Computed properties of PdPBr (P212121)

The starting structure is that of PdSe2 (Pbca), with Se replaced by equal parts of P and Br in one ordered arrangement.

How was it computed?
Quantum ESPRESSO relaxed the cell in PBE, with SPMS 1.0 norm-conserving PBE pseudopotentials, cutoffs of 50 Ry for the orbitals and 200 Ry for the density, and Gaussian smearing of 0.1 eV. A copy was also relaxed with the machine-learned potential PET-OMAD-S.

Computing times, on virtual CPUs of a shared server
Method | k-points | One run
PBE (Quantum ESPRESSO) | 5×5×5 | 1.8 min on 8 CPUs
PET-OMAD-S | n/a | under 1 s on 1 CPU
One run is the wall time to compute the 12-atom cell from scratch, at fixed geometry with those k-points, plus any analysis of its bands, orbitals and charges, which differs between methods.

The formation energy's elemental references include the Br2 molecule and orthorhombic P.

Where are the atoms?
The crystal is orthorhombic (P212121). Its primitive cell in POSCAR format:
PdPBr
1.0
5.7735 0 0
0 6.7496 0
0 0 6.7278
P Br Pd
4 4 4
Direct
0.6294 0.116 0.0559
0.1294 0.384 0.9441
0.3706 0.616 0.4441
0.8706 0.884 0.5559
0.1349 0.0826 0.38
0.6349 0.4174 0.62
0.8651 0.5826 0.12
0.3651 0.9174 0.88
0.5439 0.9135 0.3565
0.0439 0.5865 0.6435
0.4561 0.4135 0.1435
0.9561 0.0865 0.8565

What does the calculation predict?
Property | PBE | PET-OMAD-S
Band gap (eV) | 0.15 | n/a
Formation energy (eV/atom) | −0.180 | −0.212
Volume per atom (Å³) | 21.85 | 20.12

What is known of its stability?
At 0 K, PET-OMAD-S finds almost no stiffness against one strain.